Relaxed structures: Cd5ZnSTe5

One point defect at a time was put into Cd5ZnSTe5: Cd vacancy (site 2 of 5); Te vacancy (site 2 of 5); Cd interstitial. The perfect cell has 24 atoms. Its lattice was held, and the atoms relaxed.

Cd5ZnSTe5 (Pmm2), relaxed in r2SCAN:
{"group": "Pmm2", "cell": {"a": 4.507, "b": 4.507, "c": 19.076}, "sites": [["Cd", "1a", 0, 0, 0.3504], ["Cd", "1a", 0, 0, 0.6643], ["Cd", "1a", 0, 0, 0.9951], ["Cd", "1d", 0.5, 0.5, 0.1732], ["Cd", "1d", 0.5, 0.5, 0.4872], ["S", "1b", 0, 0.5, 0.4188], ["Te", "1b", 0, 0.5, 0.0841], ["Te", "1b", 0, 0.5, 0.7538], ["Te", "1c", 0.5, 0, 0.2619], ["Te", "1c", 0.5, 0, 0.5757], ["Te", "1c", 0.5, 0, 0.9057], ["Zn", "1d", 0.5, 0.5, 0.8297]]}

A neutral Cd vacancy (site 2 of 5) in Cd5ZnSTe5 (Pmm2), 24-atom cell, spin-polarized, relaxed in r2SCAN:
23
Lattice="-4.5068 4.5068 0 4.5068 4.5068 0 0 -4.5068 -19.0762" pbc="T T T"
Cd 0 0 -18.995
Cd 0 4.507 -18.995
Te 0.166 -2.253 -17.302
Te -0.166 2.253 -17.302
Cd 2.253 2.253 -15.776
Te 2.253 -0.173 -14.268
Te -2.253 0.173 -14.268
Cd 0 0 -12.556
Cd 0 4.507 -12.556
S -0.009 -2.253 -11.176
S 0.009 2.253 -11.176
Cd -2.253 2.253 -9.875
Cd 2.253 2.253 -9.855
Te -2.253 4.502 -8.12
Te 2.253 4.512 -8.12
Cd 0 0 -6.408
Cd 0 4.507 -6.408
Te 0.005 2.253 -4.659
Te -0.005 6.76 -4.659
Zn -2.253 2.253 -3.186
Zn 2.253 2.253 -3.162
Te -2.253 4.495 -1.699
Te 2.253 4.518 -1.699

A neutral Cd vacancy (site 2 of 5) in Cd5ZnSTe5 (Pmm2), 24-atom cell, spin-polarized, relaxed in PBEsol:
23
Lattice="-4.4627 4.4627 0 4.4627 4.4627 0 0 -4.4627 -18.8884" pbc="T T T"
Cd 0 0 -18.759
Cd 0 4.463 -18.759
Te 0.223 -2.231 -17.062
Te -0.223 2.231 -17.062
Cd 2.231 2.231 -15.619
Te 2.231 -0.229 -14.202
Te -2.231 0.229 -14.202
Cd 0 0 -12.483
Cd 0 4.463 -12.483
S -0.013 -2.231 -11.109
S 0.013 2.231 -11.109
Cd -2.231 2.231 -9.801
Cd 2.231 2.231 -9.771
Te -2.231 4.455 -8.052
Te 2.231 4.471 -8.052
Cd 0 0 -6.344
Cd 0 4.463 -6.344
Te 0.007 2.231 -4.603
Te -0.007 6.694 -4.603
Zn -2.231 2.231 -3.136
Zn 2.231 2.231 -3.102
Te -2.231 4.447 -1.637
Te 2.231 4.478 -1.637

A neutral Te vacancy (site 2 of 5) in Cd5ZnSTe5 (Pmm2), 24-atom cell, relaxed in r2SCAN:
23
Lattice="-4.5068 4.5068 0 4.5068 4.5068 0 0 -4.5068 -19.0762" pbc="T T T"
Te -0.005 -2.189 -17.464
Te -0.025 2.317 -17.464
Cd -2.269 2.204 -15.69
Cd 2.238 2.217 -15.727
Te -2.269 -0.079 -13.94
Te 2.238 -0.045 -13.946
Cd -0.02 -0.183 -12.196
Cd -0.011 4.324 -12.196
S 0.089 -2.431 -10.804
S -0.119 2.076 -10.804
Cd 2.238 1.681 -10.036
Cd -2.269 1.711 -8.865
Te -2.269 4.447 -7.897
Cd -0.509 0.298 -6.715
Cd 0.479 4.804 -6.715
Te 0.021 2.519 -4.941
Te -0.052 7.026 -4.941
Zn -2.269 2.535 -3.47
Zn 2.238 2.362 -3.411
Te 2.238 4.691 -1.981
Te -2.269 4.669 -1.862
Cd -0.061 0.085 -0.159
Cd 0.031 4.592 -0.159

A neutral Te vacancy (site 2 of 5) in Cd5ZnSTe5 (Pmm2), 24-atom cell, relaxed in PBEsol:
23
Lattice="-4.4627 4.4627 0 4.4627 4.4627 0 0 -4.4627 -18.8884" pbc="T T T"
Te -0.003 -2.171 -17.293
Te -0.027 2.292 -17.293
Cd 2.216 2.194 -15.574
Cd -2.246 2.175 -15.533
Te -2.246 -0.085 -13.795
Te 2.216 -0.047 -13.806
Cd -0.017 -0.185 -12.067
Cd -0.013 4.278 -12.067
S 0.092 -2.414 -10.681
S -0.122 2.049 -10.681
Cd 2.216 1.632 -9.888
Cd -2.246 1.764 -8.823
Te -2.246 4.408 -7.737
Cd -0.595 0.302 -6.663
Cd 0.565 4.765 -6.663
Te 0.024 2.502 -4.919
Te -0.054 6.965 -4.919
Zn -2.246 2.516 -3.457
Zn 2.216 2.323 -3.393
Te 2.216 4.643 -1.982
Te -2.246 4.618 -1.841
Cd -0.068 0.081 -0.164
Cd 0.038 4.544 -0.164

A neutral Cd interstitial in Cd5ZnSTe5 (Pmm2), 24-atom cell, spin-polarized, relaxed in r2SCAN:
25
Lattice="-4.5068 4.5068 0 4.5068 4.5068 0 0 -4.5068 -19.0762" pbc="T T T"
Te 0.104 -2.256 -17.54
Cd -2.164 0 -17.547
Te 0.104 2.256 -17.54
Cd -2.147 2.252 -15.734
Cd 2.36 2.254 -15.734
Te 2.348 0 -14.088
Te -2.155 0 -13.971
Cd 0.12 0 -12.352
Cd 0.072 4.507 -12.358
S 0.094 -2.255 -11.093
S 0.094 2.255 -11.093
Cd -2.159 2.234 -9.827
Cd 2.348 2.273 -9.827
Te -2.167 4.507 -8.186
Te 2.34 4.507 -8.145
Cd 0.104 0 -6.506
Cd 0.068 4.507 -6.507
Te 0.081 2.254 -4.826
Te 0.081 6.76 -4.826
Zn -2.173 2.251 -3.412
Zn 2.334 2.256 -3.412
Te -2.175 4.507 -2.011
Te 2.332 4.507 -1.95
Cd 0.05 0 -0.261
Cd 0.107 4.507 -0.259

A neutral Cd interstitial in Cd5ZnSTe5 (Pmm2), 24-atom cell, spin-polarized, relaxed in PBEsol:
25
Lattice="-4.4627 4.4627 0 4.4627 4.4627 0 0 -4.4627 -18.8884" pbc="T T T"
Te 0.111 -2.23 -17.366
Cd -2.141 0 -17.374
Te 0.111 2.23 -17.366
Cd 2.348 2.212 -15.575
Cd -2.115 2.251 -15.575
Te -2.133 0 -13.868
Te 2.326 0 -13.933
Cd 0.105 0 -12.23
Cd 0.085 4.463 -12.236
S 0.093 -2.233 -10.989
S 0.093 2.233 -10.989
Cd -2.137 2.222 -9.73
Cd 2.325 2.24 -9.73
Te -2.151 4.463 -8.093
Te 2.314 4.463 -8.073
Cd 0.089 0 -6.441
Cd 0.071 4.463 -6.445
Te 0.078 2.233 -4.776
Te 0.078 6.693 -4.776
Zn -2.154 2.236 -3.377
Zn 2.309 2.227 -3.377
Te -2.16 4.463 -1.967
Te 2.308 4.463 -1.939
Cd 0.032 0 -0.256
Cd 0.115 4.463 -0.265
